Crystal record: Li2InYSe4 (P2/m)

Li2InYSe4 was derived from Na2LaYSe4 (P2/m) by replacing Na by Li, then replacing La by In.

r2SCAN: meta-GGA DFT (our DFT code), gave the structure
HSE06: hybrid DFT (VASP), at the r2SCAN geometry
PBEsol: plane-wave DFT (our DFT code), relaxed for itself

Computing times, on virtual CPUs of a shared AMD EPYC server
Method | k-points | One run
r2SCAN (our DFT code) | 4×6×4 | 47 s on 1 CPU
PBEsol (our DFT code) | 4×6×4 | 28 s on 1 CPU
r2SCAN+D3(BJ) (our DFT code) | 4×6×4 | 28 s on 1 CPU
MGGAC (VASP) | 4×6×4 | not given
DD-PBE0 (VASP) | 2×3×2 | not given
HSE06 (VASP) | 2×3×2 | not given
One run is the wall time to compute the 8-atom cell from scratch, at fixed geometry with those k-points, plus any analysis of its bands, orbitals and charges, which differs between methods. One run of DD-PBE0 (VASP) leaves out the run for its permittivity.

The crystal is monoclinic (P2/m). Its primitive cell in JSON:
{"lattice_angstrom": [[6.905, 0.0, 0.0025], [0.0, 3.9951, 0.0], [-2.2979, 0.0, 6.5146]], "species": ["Li", "Li", "Se", "Se", "Se", "Se", "Y", "In"], "fractional": [[0.0, 0.0, 0.0], [0.5, 0.5, 0.0], [0.2362, 0.0, 0.7451], [0.7638, 0.0, 0.2549], [0.2475, 0.5, 0.246], [0.7525, 0.5, 0.754], [0.5, 0.0, 0.5], [0.0, 0.5, 0.5]]}

Li has 6 Se at 2.77 to 2.88 Å; Y has 6 Se at 2.84 to 2.87 Å; In has 6 Se at 2.77 to 2.83 Å.

Band gap (eV): r2SCAN gives 1.03, HSE06 gives 1.43, PBEsol gives 0.55
Formation energy (eV/atom): r2SCAN gives −1.457, PBEsol gives −1.245
Volume per atom (Å³): r2SCAN gives 22.47, PBEsol gives 21.68
Bulk modulus (GPa): PBEsol gives 45
Harmonic-mean electron mass (m_e): r2SCAN gives 0.401, PBEsol gives 0.431
Harmonic-mean hole mass (m_e): r2SCAN gives 0.58, PBEsol gives 0.49

In r2SCAN the gap is indirect; the valence edge is mainly Se p; the conduction edge is mainly In s and Se p.

At 0 K, r2SCAN finds no imaginary vibration at the zone centre.